Relaxed structures: YSi

In YSi, a fraction x of the Si atoms was replaced by Ge. Every composition used one cell of 8 atoms with 4 of these sites, and the atoms and the lattice relaxed.

YSi (P21/m), relaxed in GAM (VASP):
{"group": "P2_1/m", "cell": {"a": 4.148, "b": 3.758, "c": 5.604, "beta": 111.72}, "sites": [["Si", "2e", 0.4275, 0.75, 0.8547], ["Y", "2e", 0.1387, 0.75, 0.2775]]}

YSi (P21/m), relaxed in HSEsol (our DFT code):
{"group": "P2_1/m", "cell": {"a": 4.243, "b": 3.803, "c": 5.644, "beta": 112.08}, "sites": [["Si", "2e", 0.4238, 0.75, 0.848], ["Y", "2e", 0.1403, 0.75, 0.2806]]}

Y4Si3Ge (Cm), relaxed in r2SCAN (our DFT code):
{"group": "Cm", "cell": {"a": 8.576, "b": 7.736, "c": 5.716, "beta": 112.04}, "sites": [["Ge", "2a", 0.4148, 0, 0.16], ["Si", "2a", 0.4129, 0.5, 0.1503], ["Si", "4b", 0.3359, 0.254, 0.8437], ["Y", "2a", 0.0546, 0.5, 0.7234], ["Y", "2a", 0.0557, 0, 0.7179], ["Y", "4b", 0.1951, 0.2498, 0.2805]]}

Y4Si3Ge (Cm), relaxed in PBEsol (our DFT code):
{"group": "Cm", "cell": {"a": 8.476, "b": 7.662, "c": 5.658, "beta": 112.0}, "sites": [["Ge", "2a", 0.4148, 0, 0.1602], ["Si", "2a", 0.4132, 0.5, 0.1517], ["Si", "4b", 0.3357, 0.2537, 0.843], ["Y", "2a", 0.0546, 0.5, 0.7233], ["Y", "2a", 0.0556, 0, 0.7179], ["Y", "4b", 0.1951, 0.2498, 0.2805]]}

Y4Si3Ge (Cm), relaxed in GAM (VASP):
{"group": "Cm", "cell": {"a": 8.368, "b": 7.61, "c": 5.649, "beta": 111.75}, "sites": [["Ge", "2a", 0.4136, 0, 0.1562], ["Si", "2a", 0.4114, 0.5, 0.1431], ["Si", "4b", 0.3372, 0.2542, 0.8491], ["Y", "2a", 0.0546, 0, 0.7187], ["Y", "2a", 0.0572, 0.5, 0.7289], ["Y", "4b", 0.1944, 0.2498, 0.2774]]}

Y2SiGe (started in Amm2), relaxed in GAM (VASP):
{"group": "Pm", "cell": {"a": 4.22, "b": 3.851, "c": 5.697, "beta": 111.72}, "sites": [["Ge", "1b", 0.4231, 0.5, 0.8456], ["Si", "1a", 0.5783, 0, 0.1571], ["Y", "1a", 0.8614, 0, 0.7224], ["Y", "1b", 0.1373, 0.5, 0.2749]]}

Y2SiGe (Amm2), relaxed in HSE06 (our DFT code):
{"group": "Amm2", "cell": {"a": 3.88, "b": 4.283, "c": 10.622}, "sites": [["Ge", "2a", 0, 0, 0.4205], ["Si", "2b", 0.5, 0, 0.5808], ["Y", "2a", 0, 0, 0.1391], ["Y", "2b", 0.5, 0, 0.8596]]}

Y2SiGe (Amm2), relaxed in HSEsol (our DFT code):
{"group": "Amm2", "cell": {"a": 3.85, "b": 4.25, "c": 10.536}, "sites": [["Ge", "2a", 0, 0, 0.4207], ["Si", "2b", 0.5, 0, 0.5806], ["Y", "2a", 0, 0, 0.1392], ["Y", "2b", 0.5, 0, 0.8597]]}

Y4SiGe3 (Cm), relaxed in r2SCAN (our DFT code):
{"group": "Cm", "cell": {"a": 8.577, "b": 7.849, "c": 5.755, "beta": 111.89}, "sites": [["Ge", "2a", 0.0827, 0.5, 0.8296], ["Ge", "4b", 0.166, 0.2457, 0.1642], ["Si", "2a", 0.0847, 0, 0.8398], ["Y", "2a", 0.4436, 0.5, 0.2816], ["Y", "2a", 0.4457, 0, 0.2753], ["Y", "4b", 0.3057, 0.2502, 0.7226]]}

Y4SiGe3 (Cm), relaxed in PBEsol (our DFT code):
{"group": "Cm", "cell": {"a": 8.489, "b": 7.765, "c": 5.695, "beta": 111.89}, "sites": [["Ge", "2a", 0.0829, 0.5, 0.8306], ["Ge", "4b", 0.166, 0.246, 0.1641], ["Si", "2a", 0.0845, 0, 0.839], ["Y", "2a", 0.4438, 0.5, 0.2817], ["Y", "2a", 0.4456, 0, 0.2756], ["Y", "4b", 0.3056, 0.2502, 0.7225]]}

Y4SiGe3 (Cm), relaxed in GAM (VASP):
{"group": "Cm", "cell": {"a": 8.506, "b": 7.812, "c": 5.754, "beta": 111.72}, "sites": [["Ge", "2a", 0.0828, 0.5, 0.8305], ["Ge", "4b", 0.1652, 0.2451, 0.1604], ["Si", "2a", 0.086, 0, 0.8458], ["Y", "2a", 0.4435, 0, 0.2699], ["Y", "2a", 0.4448, 0.5, 0.2821], ["Y", "4b", 0.3063, 0.2504, 0.7254]]}

YGe (P21/m), relaxed in GAM (VASP):
{"group": "P2_1/m", "cell": {"a": 4.284, "b": 3.965, "c": 5.813, "beta": 111.61}, "sites": [["Ge", "2e", 0.4171, 0.75, 0.8332], ["Y", "2e", 0.1368, 0.75, 0.2743]]}

YGe (P21/m), relaxed in HSEsol (our DFT code):
{"group": "P2_1/m", "cell": {"a": 4.255, "b": 3.899, "c": 5.719, "beta": 111.83}, "sites": [["Ge", "2e", 0.416, 0.75, 0.8322], ["Y", "2e", 0.1388, 0.75, 0.2776]]}
